Computed properties of Ag2HgBi (F-43m)

Ag2HgBi was derived from Na2HgSn (F-43m) by replacing Na by Ag, then replacing Sn by Bi.

We optimised the atoms and lattice with plane-wave PBEsol in VASP, keeping the symmetry. For comparison we relaxed it with the machine-learned potential PET-MAD-S 1.6 and revPBE (GPAW).

Computing times, on virtual CPUs of a shared server
Method | k-points | One run
PBEsol (VASP) | 9×9×9 | not given
revPBE (GPAW) | 9×9×9 | 57 s on 2 CPUs
revTPSS (VASP) | 9×9×9 | not given
PET-MAD-S 1.6 | n/a | under 1 s on 1 CPU
One run is the wall time to compute the 4-atom cell from scratch, at fixed geometry with those k-points, plus any analysis of its bands, orbitals and charges, which differs between methods.

A machine-learned potential finds that this structure, once disturbed, distorts and gains at least 128 meV per atom. The density of states is a broadened average over interpolated bands, and can be 20% or more from the value at the Fermi level itself. The Fermi velocity is from interpolated bands, which at times puts it 10 to 20% too low.

The crystal is cubic (F-43m). Its primitive cell in extended XYZ format, in Å:
4
Lattice="0 3.5074 3.5074 3.5074 0 3.5074 3.5074 3.5074 0" pbc="T T T"
Ag 5.261 5.261 5.261
Ag 3.507 3.507 3.507
Bi 0 0 0
Hg 1.754 1.754 1.754

At 0 K, PBEsol finds no imaginary vibration at the zone centre, though PET-MAD-S 1.6 finds it unstable against strain. In PBEsol it is unstable against its elements.

Property | PBEsol | PET-MAD-S 1.6 | revPBE
Formation energy (eV/atom) | 0.212 | 0.207 | n/a
Volume per atom (Å³) | 21.57 | 22.72 | 23.93
Density of states at E_F (states/eV per atom) | 0.60 | n/a | 0.64
Highest phonon at Γ (cm⁻¹) | 78 | 73 | n/a
Mean Fermi velocity (10⁵ m/s) | 7.7 | n/a | 7.5

It has no band gap in PBEsol.